Relaxed structures: TiNb3Mo2C3

In TiNb3Mo2C3, every Ti atom was replaced by Zr, Hf, Ta or W. Each began in the structure of TiNb3Mo2C3, and the atoms and the lattice relaxed within its symmetry.

ZrNb3Mo2C3 (P3m1), relaxed in PBE (VASP):
{"group": "P3m1", "cell": {"a": 3.134, "c": 14.797}, "sites": [["C", "1b", "1/3", "2/3", 0.3193], ["C", "1b", "1/3", "2/3", 0.675], ["C", "1b", "1/3", "2/3", 0.9977], ["Mo", "1c", "2/3", "1/3", 0.2425], ["Mo", "1c", "2/3", "1/3", 0.9212], ["Nb", "1a", 0, 0, 0.0813], ["Nb", "1a", 0, 0, 0.7588], ["Nb", "1c", "2/3", "1/3", 0.5917], ["Zr", "1a", 0, 0, 0.4125]]}

HfNb3Mo2C3 (P3m1), relaxed in PBE (VASP):
{"group": "P3m1", "cell": {"a": 3.129, "c": 14.736}, "sites": [["C", "1b", "1/3", "2/3", 0.322], ["C", "1b", "1/3", "2/3", 0.6734], ["C", "1b", "1/3", "2/3", 0.9978], ["Hf", "1a", 0, 0, 0.4132], ["Mo", "1c", "2/3", "1/3", 0.2435], ["Mo", "1c", "2/3", "1/3", 0.9208], ["Nb", "1a", 0, 0, 0.0819], ["Nb", "1a", 0, 0, 0.7578], ["Nb", "1c", "2/3", "1/3", 0.5896]]}

TaNb3Mo2C3 (P3m1), relaxed in PBE (VASP):
{"group": "P3m1", "cell": {"a": 3.116, "c": 14.548}, "sites": [["C", "1b", "1/3", "2/3", 0.3278], ["C", "1b", "1/3", "2/3", 0.6693], ["C", "1b", "1/3", "2/3", 0.9984], ["Mo", "1c", "2/3", "1/3", 0.2489], ["Mo", "1c", "2/3", "1/3", 0.9205], ["Nb", "1a", 0, 0, 0.0837], ["Nb", "1a", 0, 0, 0.7547], ["Nb", "1c", "2/3", "1/3", 0.5839], ["Ta", "1a", 0, 0, 0.4128]]}

WNb3Mo2C3 (P3m1), relaxed in PBE (VASP):
{"group": "P3m1", "cell": {"a": 3.106, "c": 14.373}, "sites": [["C", "1b", "1/3", "2/3", 0.3322], ["C", "1b", "1/3", "2/3", 0.6659], ["C", "1b", "1/3", "2/3", 0.9992], ["Mo", "1c", "2/3", "1/3", 0.2517], ["Mo", "1c", "2/3", "1/3", 0.9205], ["Nb", "1a", 0, 0, 0.086], ["Nb", "1a", 0, 0, 0.7522], ["Nb", "1c", "2/3", "1/3", 0.5791], ["W", "1a", 0, 0, 0.4131]]}
